Relaxed structures: BaPbTi2O6

In BaPbTi2O6, a fraction x of the Ti atoms was replaced by Hf. Every composition used one cell of 10 atoms with 2 of these sites, and the atoms and the lattice relaxed.

BaPbTi2O6 (I4mm), relaxed in LDA (VASP):
{"group": "I4mm", "cell": {"a": 5.52, "c": 7.978}, "sites": [["Ba", "2a", 0, 0, 0.7922], ["O", "4b", 0, 0.5, 0.2771], ["O", "8c", 0.2458, 0.2458, 0.5258], ["Pb", "2a", 0, 0, 0.3142], ["Ti", "4b", 0, 0.5, 0.048]]}

BaPbTi2O6 (I4mm), relaxed in r2SCAN+rVV10 (our DFT code):
{"group": "I4mm", "cell": {"a": 5.557, "c": 8.225}, "sites": [["Ba", "2a", 0, 0, 0.7946], ["O", "4b", 0, 0.5, 0.2711], ["O", "8c", 0.2449, 0.2449, 0.5235], ["Pb", "2a", 0, 0, 0.3236], ["Ti", "4b", 0, 0.5, 0.0527]]}

BaPbTi2O6 (I4mm), relaxed in PBE+U (SIESTA):
{"group": "I4mm", "cell": {"a": 5.693, "c": 8.055}, "sites": [["Ba", "2a", 0, 0, 0.7871], ["O", "4b", 0, 0.5, 0.2844], ["O", "8c", 0.249, 0.249, 0.534], ["Pb", "2a", 0, 0, 0.2922], ["Ti", "4b", 0, 0.5, 0.0379]]}

BaPbHf2O6 (I4mm), relaxed in LDA (VASP):
{"group": "I4mm", "cell": {"a": 5.796, "c": 8.248}, "sites": [["Ba", "2a", 0, 0, 0.7936], ["Hf", "4b", 0, 0.5, 0.0405], ["O", "4b", 0, 0.5, 0.2834], ["O", "8c", 0.2428, 0.2428, 0.5224], ["Pb", "2a", 0, 0, 0.3288]]}

BaPbHf2O6 (I4mm), relaxed in PBEsol (our DFT code):
{"group": "I4mm", "cell": {"a": 5.854, "c": 8.34}, "sites": [["Ba", "2a", 0, 0, 0.7945], ["Hf", "4b", 0, 0.5, 0.0409], ["O", "4b", 0, 0.5, 0.2826], ["O", "8c", 0.2427, 0.2427, 0.5219], ["Pb", "2a", 0, 0, 0.3312]]}
